Relaxed structures: MgZn2S2Se

Biaxial strain was applied to MgZn2S2Se in the (0001) plane. Positive strain is tensile. Indices refer to the conventional cell of the ordered crystal (P3m1). The atoms and the rest of the lattice relaxed, so that the only stress is the imposed one.

MgZn2S2Se (P3m1), relaxed in PBEsol (VASP):
{"group": "P3m1", "cell": {"a": 3.92, "c": 9.643}, "sites": [["Mg", "1a", 0, 0, 0.6762], ["S", "1b", "1/3", "2/3", 0.7636], ["S", "1c", "2/3", "1/3", 0.078], ["Se", "1a", 0, 0, 0.4091], ["Zn", "1b", "1/3", "2/3", 0.0049], ["Zn", "1c", "2/3", "1/3", 0.3181]]}

MgZn2S2Se (P3m1), -1% biaxial strain in the (0001) plane, relaxed in PBEsol (VASP):
{"group": "P3m1", "cell": {"a": 3.88, "c": 9.711}, "sites": [["Mg", "1a", 0, 0, 0.6749], ["S", "1b", "1/3", "2/3", 0.765], ["S", "1c", "2/3", "1/3", 0.0789], ["Se", "1a", 0, 0, 0.4101], ["Zn", "1b", "1/3", "2/3", 0.0042], ["Zn", "1c", "2/3", "1/3", 0.3169]]}

MgZn2S2Se (P3m1), -0.5% biaxial strain in the (0001) plane, relaxed in PBEsol (VASP):
{"group": "P3m1", "cell": {"a": 3.9, "c": 9.677}, "sites": [["Mg", "1a", 0, 0, 0.6755], ["S", "1b", "1/3", "2/3", 0.7643], ["S", "1c", "2/3", "1/3", 0.0784], ["Se", "1a", 0, 0, 0.4096], ["Zn", "1b", "1/3", "2/3", 0.0046], ["Zn", "1c", "2/3", "1/3", 0.3175]]}

MgZn2S2Se (P3m1), +0.5% biaxial strain in the (0001) plane, relaxed in PBEsol (VASP):
{"group": "P3m1", "cell": {"a": 3.939, "c": 9.608}, "sites": [["Mg", "1a", 0, 0, 0.6768], ["S", "1b", "1/3", "2/3", 0.763], ["S", "1c", "2/3", "1/3", 0.0775], ["Se", "1a", 0, 0, 0.4087], ["Zn", "1b", "1/3", "2/3", 0.0052], ["Zn", "1c", "2/3", "1/3", 0.3188]]}

MgZn2S2Se (P3m1), +1% biaxial strain in the (0001) plane, relaxed in PBEsol (VASP):
{"group": "P3m1", "cell": {"a": 3.959, "c": 9.574}, "sites": [["Mg", "1a", 0, 0, 0.6774], ["S", "1b", "1/3", "2/3", 0.7623], ["S", "1c", "2/3", "1/3", 0.0771], ["Se", "1a", 0, 0, 0.4083], ["Zn", "1b", "1/3", "2/3", 0.0055], ["Zn", "1c", "2/3", "1/3", 0.3194]]}

MgZn2S2Se (P3m1), +1% biaxial strain in the (0001) plane, other dimensions held, relaxed in PBEsol (VASP):
{"group": "P3m1", "cell": {"a": 3.959, "c": 9.643}, "sites": [["Mg", "1a", 0, 0, 0.677], ["S", "1b", "1/3", "2/3", 0.7629], ["S", "1c", "2/3", "1/3", 0.0776], ["Se", "1a", 0, 0, 0.4085], ["Zn", "1b", "1/3", "2/3", 0.0052], ["Zn", "1c", "2/3", "1/3", 0.3188]]}
